Computed properties of Cu3Au3As2 (Fmmm)

Cu3Au3As2 was built from Cu3N (Pm-3m) by replacing N by As, then replacing 50% of the Cu by Au in an ordered pattern.

Our DFT code relaxed the cell in r2SCAN, with our DFT code's soft PAW datasets, plane waves to 500 eV, Gaussian smearing of 0.02 eV. That geometry also served for the hybrid HSE06 (our DFT code). A copy was also relaxed with PBEsol (our DFT code).

Computing times, on virtual CPUs of a shared AMD EPYC server
Method | k-points | One run
r2SCAN (our DFT code) | 6×6×6 | 86 s on 1 CPU
PBEsol (our DFT code) | 6×6×6 | 66 s on 1 CPU
r2SCAN+D3(BJ) (our DFT code) | 6×6×6 | 51 s on 1 CPU
TASK (VASP) | 6×6×6 | not given
r2SCAN0 (VASP) | 3×3×3 | not given
HSE06 (our DFT code) | 3×3×3 | 64 s on 1 CPU
One run is the wall time to compute the 8-atom cell from scratch, at fixed geometry with those k-points, plus any analysis of its bands, orbitals and charges, which differs between methods.

A machine-learned potential finds that this structure, once disturbed, distorts and gains at least 315 meV per atom.

Property | r2SCAN | HSE06 | PBEsol
Band gap (eV) | 0.79 | 1.48 | 0.59
Formation energy (eV/atom) | 0.425 | n/a | 0.546
Volume per atom (Å³) | 26.11 | n/a | 25.60
Harmonic-mean electron mass (m_e) | 0.130 | n/a | 0.119
Harmonic-mean hole mass (m_e) | n/a | n/a | 0.45

In r2SCAN the valence edge is mainly As p and Au d; the conduction edge is mainly Au s. Local-orbital optB88-vdW in the program SIESTA disagrees on the harmonic-mean electron mass, giving 0.243 m_e.

At 0 K, r2SCAN finds it unstable, with imaginary vibration at the zone centre (down to 104i cm⁻¹). In r2SCAN it is unstable against its elements.

data_Cu3Au3As2
_symmetry_space_group_name_H-M 'Fmmm'
_symmetry_Int_Tables_number 69
_cell_length_a 9.067
_cell_length_b 9.426
_cell_length_c 9.777
_cell_angle_alpha 90
_cell_angle_beta 90
_cell_angle_gamma 90
loop_
_atom_site_label
_atom_site_fract_x
_atom_site_fract_y
_atom_site_fract_z
As1 0 0.2405 0
Au1 0 0.25 0.25
Cu1 0.25 0.25 0
Au2 0 0 0.5
Cu2 0 0 0